Relaxed structures: NbN

Films of NbN with (11-20) faces were cut to different thicknesses. Each has the bulk's composition, and bare surfaces. The in-plane lattice was held at the bulk's, and all atoms relaxed.

The (11-20) surface of NbN (P-6m2), 8.7 Å film, relaxed in LDA (VASP):
12
Lattice="5.0589 0 0 0 2.8409 0 0 0 20.2746" pbc="T T F"
Nb 4.315 1.42 6.577
N 0.709 0 6.653
N 3.364 0 7.942
Nb 1.688 1.42 7.919
N 0.868 0 9.412
Nb 4.232 1.42 9.411
N 3.397 0 10.863
Nb 1.703 1.42 10.864
N 0.835 0 12.333
Nb 4.218 1.42 12.355
N 3.238 0 13.621
Nb 1.785 1.42 13.698
